Relaxed structures: PbSc2ZrO6

In PbSc2ZrO6, every Sc atom was replaced by Al, Y, La or Bi. Each began in the structure of PbSc2ZrO6, and the atoms and the lattice relaxed within its symmetry.

PbY2ZrO6 (I-42m), held on the lattice of PbSc2ZrO6, relaxed in PBEsol (VASP):
{"group": "I-42m", "cell": {"a": 5.498, "c": 8.186}, "sites": [["O", "4c", 0, 0.5, 0], ["O", "8i", 0.1572, 0.1572, 0.804], ["Pb", "2b", 0, 0, 0.5], ["Y", "4d", 0, 0.5, 0.25], ["Zr", "2a", 0, 0, 0]]}
